Relaxed structures: CaWO4

Shear strain was applied to CaWO4 between [110] and [001]. The strain is the decrease of the right angle between them, in hundredths of a radian. Only the atoms relaxed in the strained cells.

CaWO4 (I41/a), relaxed in r2SCAN (VASP):
{"group": "I4_1/a", "origin": 2, "cell": {"a": 5.258, "c": 11.36}, "sites": [["Ca", "4a", 0, 0.25, 0.125], ["O", "16f", 0.1547, 0.4915, 0.7114], ["W", "4b", 0, 0.25, 0.625]]}

CaWO4 (I41/a), +2.25% shear strain between [110] and [001], relaxed in r2SCAN (VASP):
{"group": "P-1", "cell": {"a": 5.258, "b": 5.258, "c": 6.719, "alpha": 67.8, "beta": 67.8, "gamma": 90.0}, "sites": [["Ca", "2i", 0.3752, 0.1241, 0.2501], ["O", "2i", 0.0572, 0.2215, 0.5756], ["O", "2i", 0.2025, 0.5567, 0.0763], ["O", "2i", 0.2814, 0.1347, 0.9217], ["O", "2i", 0.3649, 0.7028, 0.5788], ["W", "2i", 0.1259, 0.378, 0.7501]]}

CaWO4 (I41/a), +2.25% shear strain between [110] and [001], relaxed in PBEsol (VASP):
{"group": "P-1", "cell": {"a": 5.234, "b": 5.234, "c": 6.664, "alpha": 67.71, "beta": 67.71, "gamma": 90.0}, "sites": [["Ca", "2i", 0.3752, 0.1241, 0.2501], ["O", "2i", 0.0556, 0.2228, 0.5736], ["O", "2i", 0.2038, 0.5552, 0.0736], ["O", "2i", 0.2806, 0.1311, 0.9237], ["O", "2i", 0.3687, 0.7043, 0.5764], ["W", "2i", 0.126, 0.3784, 0.7502]]}

CaWO4 (I41/a), +4.5% shear strain between [110] and [001], relaxed in r2SCAN (VASP):
{"group": "P-1", "cell": {"a": 5.259, "b": 5.259, "c": 6.649, "alpha": 68.38, "beta": 68.38, "gamma": 89.99}, "sites": [["Ca", "2i", 0.3752, 0.123, 0.2504], ["O", "2i", 0.0577, 0.2234, 0.5739], ["O", "2i", 0.202, 0.5565, 0.0753], ["O", "2i", 0.2827, 0.1352, 0.9206], ["O", "2i", 0.364, 0.7027, 0.5801], ["W", "2i", 0.1269, 0.3811, 0.7502]]}

CaWO4 (I41/a), +4.5% shear strain between [110] and [001], relaxed in PBEsol (VASP):
{"group": "P-1", "cell": {"a": 5.235, "b": 5.235, "c": 6.595, "alpha": 68.29, "beta": 68.29, "gamma": 89.99}, "sites": [["Ca", "2i", 0.375, 0.123, 0.2506], ["O", "2i", 0.0562, 0.2247, 0.5723], ["O", "2i", 0.2036, 0.5547, 0.0721], ["O", "2i", 0.2821, 0.1315, 0.9225], ["O", "2i", 0.3675, 0.7043, 0.5777], ["W", "2i", 0.1269, 0.3816, 0.7509]]}

CaWO4 (I41/a), +6.75% shear strain between [110] and [001], relaxed in r2SCAN (VASP):
{"group": "P-1", "cell": {"a": 5.26, "b": 5.26, "c": 6.579, "alpha": 68.98, "beta": 68.98, "gamma": 89.97}, "sites": [["Ca", "2i", 0.3748, 0.1216, 0.2512], ["O", "2i", 0.0584, 0.2254, 0.5726], ["O", "2i", 0.2015, 0.5556, 0.0742], ["O", "2i", 0.284, 0.1349, 0.9197], ["O", "2i", 0.3628, 0.7023, 0.5815], ["W", "2i", 0.1277, 0.3838, 0.7512]]}

CaWO4 (I41/a), +6.75% shear strain between [110] and [001], relaxed in PBEsol (VASP):
{"group": "P-1", "cell": {"a": 5.236, "b": 5.236, "c": 6.526, "alpha": 68.88, "beta": 68.88, "gamma": 89.97}, "sites": [["Ca", "2i", 0.3747, 0.1217, 0.2513], ["O", "2i", 0.0568, 0.227, 0.571], ["O", "2i", 0.2033, 0.5539, 0.0706], ["O", "2i", 0.2836, 0.1316, 0.9213], ["O", "2i", 0.3664, 0.7042, 0.579], ["W", "2i", 0.1278, 0.3848, 0.7518]]}
